Relaxed structures: ReRu3

Films of ReRu3 with (0001) faces were cut to different thicknesses. Each has the bulk's composition, and bare surfaces. The in-plane lattice was held at the bulk's, and all atoms relaxed.

The (0001) surface of ReRu3 (P63/mmc), 4.3 Å film, relaxed in PBEsol (VASP):
8
Lattice="5.4132 0 0 -2.7066 4.688 0 0 0 15.1412" pbc="T T F"
Ru 1.381 0.797 6.576
Ru 4.032 0.797 6.576
Re 0 3.125 6.591
Ru 2.707 3.093 6.576
Re 2.707 1.563 8.55
Ru 0 1.595 8.565
Ru -1.326 3.891 8.565
Ru 1.326 3.891 8.565

The (0001) surface of ReRu3 (P63/mmc), 6.4 Å film, relaxed in PBEsol (VASP):
12
Lattice="5.4132 0 0 -2.7066 4.688 0 0 0 17.2825" pbc="T T F"
Ru 1.361 0.786 6.577
Ru 4.052 0.786 6.577
Re 0 3.125 6.615
Ru 2.707 3.116 6.577
Ru 0 1.557 8.641
Re 2.707 1.563 8.641
Ru -1.359 3.91 8.641
Ru 1.359 3.91 8.641
Ru 1.361 0.786 10.705
Ru 4.052 0.786 10.705
Re 0 3.125 10.668
Ru 2.707 3.116 10.705

The (0001) surface of ReRu3 (P63/mmc), 8.6 Å film, relaxed in PBEsol (VASP):
16
Lattice="5.4132 0 0 -2.7066 4.688 0 0 0 19.4237" pbc="T T F"
Ru 1.365 0.788 6.558
Ru 4.048 0.788 6.558
Re 0 3.125 6.613
Ru 2.707 3.112 6.558
Ru 0 1.573 8.622
Re 2.707 1.563 8.597
Ru -1.344 3.901 8.622
Ru 1.344 3.901 8.622
Ru 1.362 0.787 10.802
Ru 4.051 0.787 10.802
Re 0 3.125 10.827
Ru 2.707 3.115 10.802
Re 2.707 1.563 12.811
Ru 0 1.576 12.865
Ru -1.341 3.9 12.865
Ru 1.341 3.9 12.865
